Relaxed structures: Ag6ZnIn

In Ag6ZnIn, every In atom was replaced by Mg, Al or Tl. Each began in the structure of Ag6ZnIn, and the atoms and the lattice relaxed within its symmetry.

Ag6ZnAl (P4/mmm), held on the lattice of Ag6ZnIn, relaxed in PBE (VASP):
{"group": "P4/mmm", "cell": {"a": 4.173, "c": 8.283}, "sites": [["Ag", "1c", 0.5, 0.5, 0], ["Ag", "1d", 0.5, 0.5, 0.5], ["Ag", "4i", 0, 0.5, 0.249], ["Al", "1a", 0, 0, 0], ["Zn", "1b", 0, 0, 0.5]]}
